Relaxed structures: MgSc2Sn2

One point defect at a time was put into MgSc2Sn2: Mg vacancy; Sc-on-Sn antisite. The perfect cell has 30 atoms. Its lattice was held, and the atoms relaxed.

A neutral Mg vacancy in MgSc2Sn2 (P4/mbm), 30-atom cell, relaxed in r2SCAN:
{"group": "P4/m", "cell": {"a": 7.445, "c": 12.613}, "sites": [["Mg", "1c", 0.5, 0.5, 0], ["Mg", "2g", 0, 0, 0.3636], ["Mg", "2h", 0.5, 0.5, 0.3377], ["Sc", "4k", 0.1763, 0.6655, 0.5], ["Sc", "8l", 0.1849, 0.6551, 0.1645], ["Sn", "4j", 0.1132, 0.3397, 0], ["Sn", "8l", 0.1306, 0.3608, 0.3317]]}

A neutral Mg vacancy in MgSc2Sn2 (P4/mbm), 30-atom cell, relaxed in PBEsol:
{"group": "P4/m", "cell": {"a": 7.396, "c": 12.452}, "sites": [["Mg", "1c", 0.5, 0.5, 0], ["Mg", "2g", 0, 0, 0.3593], ["Mg", "2h", 0.5, 0.5, 0.3395], ["Sc", "4k", 0.1733, 0.6665, 0.5], ["Sc", "8l", 0.1833, 0.6542, 0.1652], ["Sn", "4j", 0.1113, 0.3356, 0], ["Sn", "8l", 0.1316, 0.3614, 0.3322]]}

A neutral Sc-on-Sn antisite in MgSc2Sn2 (P4/mbm), 30-atom cell, relaxed in r2SCAN:
{"group": "Amm2", "cell": {"a": 12.613, "b": 10.529, "c": 10.529}, "sites": [["Mg", "4d", 0, 0.2409, 0.2544], ["Mg", "8f", 0.3457, 0.2497, 0.749], ["Sc", "2a", 0, 0, 0.8577], ["Sc", "2b", 0.5, 0, 0.3255], ["Sc", "2b", 0.5, 0, 0.6743], ["Sc", "4c", 0.1637, 0, 0.3339], ["Sc", "4c", 0.1743, 0, 0.662], ["Sc", "4e", 0.5, 0.1697, 0.9995], ["Sc", "8f", 0.1676, 0.1733, 0.9995], ["Sn", "2a", 0, 0, 0.1257], ["Sn", "4c", 0.3302, 0, 0.868], ["Sn", "4c", 0.3311, 0, 0.1367], ["Sn", "4d", 0, 0.1363, 0.5107], ["Sn", "8f", 0.3354, 0.1343, 0.4982]]}

A neutral Sc-on-Sn antisite in MgSc2Sn2 (P4/mbm), 30-atom cell, relaxed in PBEsol:
{"group": "Amm2", "cell": {"a": 12.452, "b": 10.459, "c": 10.459}, "sites": [["Mg", "4d", 0, 0.2411, 0.2548], ["Mg", "8f", 0.3458, 0.2495, 0.7488], ["Sc", "2a", 0, 0, 0.8579], ["Sc", "2b", 0.5, 0, 0.3263], ["Sc", "2b", 0.5, 0, 0.6732], ["Sc", "4c", 0.1637, 0, 0.3346], ["Sc", "4c", 0.174, 0, 0.661], ["Sc", "4e", 0.5, 0.1686, 0.9997], ["Sc", "8f", 0.1675, 0.1722, 0.9998], ["Sn", "2a", 0, 0, 0.126], ["Sn", "4c", 0.33, 0, 0.8673], ["Sn", "4c", 0.331, 0, 0.1369], ["Sn", "4d", 0, 0.1363, 0.5107], ["Sn", "8f", 0.3355, 0.1347, 0.4981]]}
